Relaxed structures: GeSi4C4Sn

Biaxial strain was applied to GeSi4C4Sn in the (0001) plane. Positive strain is tensile. Indices refer to the conventional cell of the ordered crystal (R3m). The atoms and the rest of the lattice relaxed, so that the only stress is the imposed one.

GeSi4C4Sn (R3m), relaxed in PBE (VASP):
{"group": "R3m", "cell": {"a": 3.296, "c": 42.52}, "sites": [["C", "3a", 0, 0, 0.0028], ["C", "3a", 0, 0, 0.2055], ["C", "3a", 0, 0, 0.3943], ["C", "3a", 0, 0, 0.5962], ["Ge", "3a", 0, 0, 0.7973], ["Si", "3a", 0, 0, 0.1611], ["Si", "3a", 0, 0, 0.3491], ["Si", "3a", 0, 0, 0.5528], ["Si", "3a", 0, 0, 0.7405], ["Sn", "3a", 0, 0, 0.9505]]}

GeSi4C4Sn (R3m), -0.8% biaxial strain in the (0001) plane, relaxed in PBE (VASP):
{"group": "R3m", "cell": {"a": 3.27, "c": 42.665}, "sites": [["C", "3a", 0, 0, 0.4039], ["C", "3a", 0, 0, 0.6058], ["C", "3a", 0, 0, 0.7945], ["C", "3a", 0, 0, 0.9973], ["Ge", "3a", 0, 0, 0.2029], ["Si", "3a", 0, 0, 0.2595], ["Si", "3a", 0, 0, 0.4472], ["Si", "3a", 0, 0, 0.6509], ["Si", "3a", 0, 0, 0.8387], ["Sn", "3a", 0, 0, 0.0494]]}

GeSi4C4Sn (R3m), +0.8% biaxial strain in the (0001) plane, relaxed in PBE (VASP):
{"group": "R3m", "cell": {"a": 3.323, "c": 42.398}, "sites": [["C", "3a", 0, 0, 0.0028], ["C", "3a", 0, 0, 0.2055], ["C", "3a", 0, 0, 0.3944], ["C", "3a", 0, 0, 0.5964], ["Ge", "3a", 0, 0, 0.7974], ["Si", "3a", 0, 0, 0.1609], ["Si", "3a", 0, 0, 0.3491], ["Si", "3a", 0, 0, 0.5527], ["Si", "3a", 0, 0, 0.7405], ["Sn", "3a", 0, 0, 0.9503]]}

GeSi4C4Sn (R3m), +1.6% biaxial strain in the (0001) plane, relaxed in PBE (VASP):
{"group": "R3m", "cell": {"a": 3.349, "c": 42.208}, "sites": [["C", "3a", 0, 0, 0.0029], ["C", "3a", 0, 0, 0.2053], ["C", "3a", 0, 0, 0.3946], ["C", "3a", 0, 0, 0.5964], ["Ge", "3a", 0, 0, 0.7978], ["Si", "3a", 0, 0, 0.1605], ["Si", "3a", 0, 0, 0.3491], ["Si", "3a", 0, 0, 0.5526], ["Si", "3a", 0, 0, 0.7407], ["Sn", "3a", 0, 0, 0.9502]]}

GeSi4C4Sn (R3m), +1.6% biaxial strain in the (0001) plane, other dimensions held, relaxed in PBE (VASP):
{"group": "R3m", "cell": {"a": 3.349, "c": 42.52}, "sites": [["C", "3a", 0, 0, 0.0028], ["C", "3a", 0, 0, 0.2054], ["C", "3a", 0, 0, 0.3944], ["C", "3a", 0, 0, 0.5964], ["Ge", "3a", 0, 0, 0.7977], ["Si", "3a", 0, 0, 0.1608], ["Si", "3a", 0, 0, 0.3491], ["Si", "3a", 0, 0, 0.5527], ["Si", "3a", 0, 0, 0.7406], ["Sn", "3a", 0, 0, 0.9502]]}
